Orthorhombic Hg2MnF4 from first principles

The starting structure is that of Na2CuF4 (P21/c), with Cu replaced by Mn, and Na replaced by Hg.

VASP relaxed the atoms and the lattice in PBE+U, with PBE PAW potentials (F, Mn_pv, Hg), a 520 eV cutoff, Gaussian smearing of 0.05 eV, U = 3.9 eV on Mn d and 3×3×3 k-points along the computed cell's own vectors. r2SCAN was run once at that geometry, with no U, from the same starting spins. The spins are collinear and spin–orbit coupling is left out, so no moment has an orbital part. An atom's moment is the part within a sphere round it, so the atoms' moments needn't add up to the cell's. In a test, such moments on V to Ni lay typically 0.2 to 0.4 μB from measured ordered moments. In a test, a search of spin orders like the one below ended with antiparallel spins for three in four known antiferromagnets, and with parallel ones for seven in eight ferromagnets.

Computing times, on virtual CPUs of a shared Intel Xeon server
Method | k-points | Work | Runs | Total CPU time
PBE+U (VASP) | 3×3×3 | 1 cell of 28 atoms, relaxed | 19 | 5.1 h
r2SCAN (VASP) | 3×3×3 | 1 cell of 28 atoms, fixed geometry | 1 | 67 min
A total includes any relaxation, mostly from another method's geometry, and further runs for band edges, spin states, other properties or references, whose cells and meshes can differ.

The atoms moved far, or the cell changed much in shape, as it relaxed. So its bonds may not be those of the starting structure. The PBE+U formation energy is against the pure elements, each relaxed by the same method but with no U on Mn. It includes the fitted corrections of Wang et al. (2021) that the Materials Project uses: −0.462 eV for each F and −1.668 eV for each Mn. In a test on known compounds, such values lay typically 0.05 eV per atom from measured enthalpies, and over 0.18 in one case of ten. It doesn't show whether the crystal is stable against other compounds.

The crystal is orthorhombic (Pbam). Its 28-atom cell in extended XYZ format, in Å:
28
Lattice="-7.0112 0 -0.1032 0.1174 0 -7.9791 0 -8.8774 0" pbc="T T T"
F -3.424 -5.807 -5.601
F 0.094 -1.368 -6.419
F 0.036 -3.07 -2.429
F -3.483 -7.509 -1.612
F -5.153 -7.818 -7.213
F -5.187 -3.38 -4.911
F -5.212 -5.498 -3.223
F -5.246 -1.059 -0.921
F 0.082 -5.807 -5.55
F -3.411 -1.368 -6.47
F -3.47 -3.07 -2.481
F 0.023 -7.509 -1.56
F -1.648 -7.818 -7.161
F -1.682 -3.38 -4.859
F -1.707 -5.498 -3.172
F -1.74 -1.059 -0.869
Mn 0 0 0
Mn 0.059 -4.439 -3.99
Mn -3.506 0 -0.052
Mn -3.447 -4.439 -4.041
Hg -5.21 -7.781 -3.381
Hg -5.248 -3.342 -0.764
Hg -5.151 -5.535 -7.37
Hg -5.19 -1.097 -4.753
Hg -1.704 -7.781 -3.329
Hg -1.743 -3.342 -0.712
Hg -1.645 -5.535 -7.319
Hg -1.684 -1.097 -4.702

Spin moments in μB, in the same order of atoms:
PBE+U: 0.02 0.02 −0.02 −0.02 0.00 0.00 0.00 0.00 −0.02 −0.02 0.02 0.02 0.00 0.00 0.00 0.00 4.66 −4.66 −4.66 4.66 0.00 0.00 0.00 0.00 0.00 0.00 0.00 0.00
r2SCAN: 0.02 0.02 −0.02 −0.02 0.00 0.00 0.00 0.00 −0.02 −0.02 0.02 0.02 0.00 0.00 0.00 0.00 4.59 −4.59 −4.59 4.59 0.00 0.00 0.00 0.00 0.00 0.00 0.00 0.00

Property | Method and value
Net spin moment of the 28-atom cell | PBE+U gives 0.00 μB, r2SCAN gives 0.00 μB
Formation energy | PBE+U gives −2.035 eV/atom
Volume | PBE+U gives 17.74 Å³ per atom

In PBE+U the state given has antiparallel spins that cancel, and a gap at the computed k-points. Its spins started with sizes of 5 μB on Mn. The cell was doubled to hold this order. The crystal was first relaxed from a start with parallel spins, and two other patterns of signs were then tried at that geometry. The lower lay 2 meV per atom of Mn below the first state, so it was relaxed in its turn and is the one given. The first had parallel spins, with a net moment of 20.00 μB for this cell. So small a difference leaves the true order open. The relaxation kept the symmetry of the atoms and their starting spins. Any distortions of under 0.02 Å were then averaged out. The crystal started in the space group P21/c and ended in Pbam. That change may belong to this one state at 0 K, and need not be seen in a sample.